Relaxed structures: TeO2

A uniaxial stress strained TeO2 along [100]. Positive strain is tensile. The atoms and the rest of the lattice relaxed, so that the only stress is the imposed one.

TeO2 (P212121), relaxed in AM05 (VASP):
{"group": "P2_12_12_1", "cell": {"a": 4.366, "b": 4.991, "c": 8.738}, "sites": [["O", "4a", 0.1694, 0.2429, 0.2199], ["O", "4a", 0.2155, 0.3584, 0.5406], ["Te", "4a", 0.1225, 0.0361, 0.3972]]}

TeO2 (P212121), relaxed in r2SCAN+rVV10 (our DFT code):
{"group": "P2_12_12_1", "cell": {"a": 4.35, "b": 4.822, "c": 8.662}, "sites": [["O", "4a", 0.1804, 0.2371, 0.2213], ["O", "4a", 0.2266, 0.3581, 0.5396], ["Te", "4a", 0.1288, 0.0248, 0.3986]]}

TeO2 (P212121), relaxed in MS0 (VASP):
{"group": "P2_12_12_1", "cell": {"a": 4.429, "b": 4.937, "c": 8.856}, "sites": [["O", "4a", 0.1687, 0.2519, 0.2254], ["O", "4a", 0.2178, 0.3562, 0.5409], ["Te", "4a", 0.1148, 0.0361, 0.3969]]}

TeO2 (P212121), -1.2% uniaxial strain along [100], relaxed in r2SCAN (our DFT code):
{"group": "P2_12_12_1", "cell": {"a": 4.38, "b": 4.885, "c": 8.806}, "sites": [["O", "4a", 0.1747, 0.2481, 0.2254], ["O", "4a", 0.2227, 0.356, 0.5406], ["Te", "4a", 0.1212, 0.0323, 0.3971]]}

TeO2 (P212121), -1.2% uniaxial strain along [100], relaxed in PBEsol (our DFT code):
{"group": "P2_12_12_1", "cell": {"a": 4.242, "b": 4.954, "c": 8.556}, "sites": [["O", "4a", 0.1855, 0.2295, 0.2144], ["O", "4a", 0.2209, 0.3576, 0.5413], ["Te", "4a", 0.1431, 0.0283, 0.3981]]}

TeO2 (P212121), -1.2% uniaxial strain along [100], relaxed in AM05 (VASP):
{"group": "P2_12_12_1", "cell": {"a": 4.314, "b": 4.995, "c": 8.732}, "sites": [["O", "4a", 0.1735, 0.2428, 0.2198], ["O", "4a", 0.214, 0.357, 0.5415], ["Te", "4a", 0.1268, 0.0356, 0.397]]}

TeO2 (P212121), -1.2% uniaxial strain along [100], relaxed in r2SCAN+rVV10 (our DFT code):
{"group": "P2_12_12_1", "cell": {"a": 4.298, "b": 4.829, "c": 8.671}, "sites": [["O", "4a", 0.1843, 0.2382, 0.2218], ["O", "4a", 0.2244, 0.3566, 0.5408], ["Te", "4a", 0.1323, 0.0249, 0.3982]]}

TeO2 (P212121), -1.2% uniaxial strain along [100], relaxed in MS0 (VASP):
{"group": "P2_12_12_1", "cell": {"a": 4.377, "b": 4.941, "c": 8.874}, "sites": [["O", "4a", 0.1723, 0.2536, 0.2261], ["O", "4a", 0.2151, 0.3549, 0.542], ["Te", "4a", 0.1176, 0.0364, 0.3965]]}

TeO2 (P212121), -2.4% uniaxial strain along [100], relaxed in r2SCAN (our DFT code):
{"group": "P2_12_12_1", "cell": {"a": 4.327, "b": 4.891, "c": 8.815}, "sites": [["O", "4a", 0.1783, 0.249, 0.2258], ["O", "4a", 0.22, 0.3548, 0.5417], ["Te", "4a", 0.1243, 0.0323, 0.3968]]}

TeO2 (P212121), -2.4% uniaxial strain along [100], relaxed in PBEsol (our DFT code):
{"group": "P2_12_12_1", "cell": {"a": 4.191, "b": 4.97, "c": 8.544}, "sites": [["O", "4a", 0.1908, 0.2298, 0.2142], ["O", "4a", 0.2209, 0.3553, 0.5427], ["Te", "4a", 0.15, 0.0285, 0.3977]]}

TeO2 (P212121), -2.4% uniaxial strain along [100], relaxed in AM05 (VASP):
{"group": "P2_12_12_1", "cell": {"a": 4.261, "b": 5.003, "c": 8.727}, "sites": [["O", "4a", 0.1779, 0.2429, 0.2197], ["O", "4a", 0.2128, 0.3554, 0.5424], ["Te", "4a", 0.1318, 0.0354, 0.3967]]}

TeO2 (P212121), -2.4% uniaxial strain along [100], relaxed in r2SCAN+rVV10 (our DFT code):
{"group": "P2_12_12_1", "cell": {"a": 4.246, "b": 4.837, "c": 8.678}, "sites": [["O", "4a", 0.1885, 0.2391, 0.2221], ["O", "4a", 0.2225, 0.3549, 0.5421], ["Te", "4a", 0.1366, 0.0251, 0.3979]]}

TeO2 (P212121), -2.4% uniaxial strain along [100], relaxed in MS0 (VASP):
{"group": "P2_12_12_1", "cell": {"a": 4.324, "b": 4.945, "c": 8.888}, "sites": [["O", "4a", 0.176, 0.255, 0.2265], ["O", "4a", 0.2133, 0.3536, 0.5429], ["Te", "4a", 0.1215, 0.0366, 0.396]]}

TeO2 (P212121), -3.6% uniaxial strain along [100], relaxed in r2SCAN (our DFT code) (doubtful: two programs disagree under PBEsol):
{"group": "P2_12_12_1", "cell": {"a": 4.274, "b": 4.894, "c": 8.835}, "sites": [["O", "4a", 0.1823, 0.2507, 0.2264], ["O", "4a", 0.218, 0.353, 0.5429], ["Te", "4a", 0.1279, 0.0326, 0.3963]]}

TeO2 (P212121), -3.6% uniaxial strain along [100], relaxed in PBEsol (our DFT code) (doubtful: two programs disagree under PBEsol):
{"group": "P2_12_12_1", "cell": {"a": 4.139, "b": 4.989, "c": 8.518}, "sites": [["O", "4a", 0.1967, 0.2293, 0.2135], ["O", "4a", 0.2215, 0.353, 0.5441], ["Te", "4a", 0.1585, 0.0286, 0.3974]]}

TeO2 (P212121), -3.6% uniaxial strain along [100], relaxed in AM05 (VASP):
{"group": "P2_12_12_1", "cell": {"a": 4.209, "b": 5.012, "c": 8.72}, "sites": [["O", "4a", 0.1828, 0.2431, 0.2195], ["O", "4a", 0.2123, 0.3533, 0.5436], ["Te", "4a", 0.1379, 0.0353, 0.3963]]}

TeO2 (P212121), -3.6% uniaxial strain along [100], relaxed in r2SCAN+rVV10 (our DFT code):
{"group": "P2_12_12_1", "cell": {"a": 4.193, "b": 4.846, "c": 8.684}, "sites": [["O", "4a", 0.1928, 0.2399, 0.2224], ["O", "4a", 0.2209, 0.3532, 0.5434], ["Te", "4a", 0.1414, 0.0253, 0.3976]]}

TeO2 (P212121), -3.6% uniaxial strain along [100], relaxed in MS0 (VASP):
{"group": "P2_12_12_1", "cell": {"a": 4.271, "b": 4.951, "c": 8.904}, "sites": [["O", "4a", 0.1798, 0.2563, 0.2271], ["O", "4a", 0.2111, 0.3519, 0.544], ["Te", "4a", 0.1253, 0.0368, 0.3957]]}

TeO2 (P212121), -3.6% uniaxial strain along [100], other dimensions held, relaxed in r2SCAN (our DFT code):
{"group": "P2_12_12_1", "cell": {"a": 4.274, "b": 4.882, "c": 8.785}, "sites": [["O", "4a", 0.183, 0.2469, 0.225], ["O", "4a", 0.2195, 0.354, 0.5424], ["Te", "4a", 0.1296, 0.0306, 0.3969]]}

TeO2 (P212121), -3.6% uniaxial strain along [100], other dimensions held, relaxed in PBEsol (our DFT code):
{"group": "P2_12_12_1", "cell": {"a": 4.139, "b": 4.941, "c": 8.565}, "sites": [["O", "4a", 0.1972, 0.2301, 0.2148], ["O", "4a", 0.2211, 0.3542, 0.5436], ["Te", "4a", 0.1572, 0.0268, 0.3974]]}

TeO2 (P212121), -3.6% uniaxial strain along [100], other dimensions held, relaxed in AM05 (VASP):
{"group": "P2_12_12_1", "cell": {"a": 4.209, "b": 4.991, "c": 8.738}, "sites": [["O", "4a", 0.1835, 0.2437, 0.2201], ["O", "4a", 0.2125, 0.3538, 0.5433], ["Te", "4a", 0.1378, 0.0345, 0.3963]]}

TeO2 (P212121), -3.6% uniaxial strain along [100], other dimensions held, relaxed in r2SCAN+rVV10 (our DFT code):
{"group": "P2_12_12_1", "cell": {"a": 4.193, "b": 4.822, "c": 8.662}, "sites": [["O", "4a", 0.1936, 0.2382, 0.222], ["O", "4a", 0.2216, 0.3538, 0.5431], ["Te", "4a", 0.1421, 0.0235, 0.3979]]}

TeO2 (P212121), -3.6% uniaxial strain along [100], other dimensions held, relaxed in MS0 (VASP):
{"group": "P2_12_12_1", "cell": {"a": 4.271, "b": 4.938, "c": 8.853}, "sites": [["O", "4a", 0.1805, 0.2525, 0.2256], ["O", "4a", 0.2126, 0.3528, 0.5435], ["Te", "4a", 0.1268, 0.0347, 0.3962]]}
